Relaxed structures: BiSbTe

In BiSbTe, every Sb atom was replaced by P or As. Each began in the structure of BiSbTe, and the atoms and the lattice relaxed within its symmetry.

BiSbTe (P3m1), relaxed in PBE+D3(BJ) (GPAW):
{"group": "P3m1", "cell": {"a": 4.377, "c": 17.509}, "sites": [["Bi", "1b", "1/3", "2/3", 0.569], ["Bi", "1b", "1/3", "2/3", 0.8901], ["Bi", "1c", "2/3", "1/3", 0.4275], ["Sb", "1a", 0, 0, 0.336], ["Sb", "1a", 0, 0, 0.6604], ["Sb", "1c", "2/3", "1/3", 0.1138], ["Te", "1a", 0, 0, 0.0051], ["Te", "1b", "1/3", "2/3", 0.2077], ["Te", "1c", "2/3", "1/3", 0.7903]]}

BiAsTe (P3m1), held on the lattice of BiSbTe, relaxed in PBE+D3(BJ) (GPAW):
{"group": "P3m1", "cell": {"a": 4.377, "c": 17.509}, "sites": [["As", "1a", 0, 0, 0.3314], ["As", "1a", 0, 0, 0.6557], ["As", "1c", "2/3", "1/3", 0.1178], ["Bi", "1b", "1/3", "2/3", 0.5755], ["Bi", "1b", "1/3", "2/3", 0.8968], ["Bi", "1c", "2/3", "1/3", 0.4115], ["Te", "1a", 0, 0, 0.0166], ["Te", "1b", "1/3", "2/3", 0.2004], ["Te", "1c", "2/3", "1/3", 0.7943]]}
